Crystal record: BAl3N2P2 (P3m1)

This crystal was built from GaAl3N2P2 (P3m1; itself made from AlN by substitution) by replacing Ga by B.

How was it computed?
VASP relaxed the cell in r2SCAN, with PBE PAW potentials (B, N, Al, P), a 520 eV cutoff, Gaussian smearing of 0.1 eV. That geometry also served for the hybrid HSE06 (VASP). A copy was also relaxed with PBEsol (VASP) and the machine-learned potential PET-MAD-S 1.6.

Computing times, on virtual CPUs of a shared Intel Xeon server
Method | k-points | One run
r2SCAN (VASP) | 13×13×4 | 3 min on 1 CPU
PBEsol (VASP) | 13×13×4 | 77 s on 1 CPU
LAK (VASP) | 13×13×4 | 2.3 min on 2 CPUs
HSE06 (VASP) | 12×12×4 | 13 min on 16 CPUs
HSE12s (VASP) | 7×7×2 | 7.1 min on 8 CPUs
PET-MAD-S 1.6 | n/a | under 1 s on 1 CPU
One run is the wall time to compute the 8-atom cell from scratch, at fixed geometry with those k-points, plus any analysis of its bands, orbitals and charges, which differs between methods. HSE06 (VASP) takes its exact exchange from every second k-point along each axis.

A machine-learned potential finds that this structure, once disturbed, distorts and gains at least 333 meV per atom. The formation energy's elemental references include orthorhombic P. HSE06 tends to make a metal's bands too wide and its moments too large, so a GGA is often nearer to measurement. The density of states is a broadened average over interpolated bands, and can be 20% or more from the value at the Fermi level itself.

What does the calculation predict?
Method | Formation energy (eV/atom) | Volume per atom (Å³) | Density of states at E_F (states/eV per atom)
r2SCAN | −0.417 | 14.21 | 0.13
HSE06 | n/a | n/a | 0.06
PBEsol | −0.324 | 14.08 | 0.15
PET-MAD-S 1.6 | −0.407 | 14.22 | n/a

It has no band gap in r2SCAN. It has none in HSE06 either. MN12-L in the program VASP has no result, as it failed a test of convergence.

What is known of its stability?
At 0 K, PET-MAD-S 1.6 finds it unstable, with imaginary vibration at the zone centre (down to 388i cm⁻¹).

Where are the atoms?
The crystal is trigonal (P3m1). Its primitive cell in POSCAR format:
BAl3N2P2
1.0
0 -3.0292 1.7489
0 3.0292 1.7489
-10.7261 0 0
N Al P B
2 3 2 1
Direct
0 0 0.9047
0.6667 0.3333 0.7348
0 0 0.2456
0.6667 0.3333 0.5595
0.6667 0.3333 0.9269
0 0 0.4639
0.6667 0.3333 0.1509
0 0 0.7737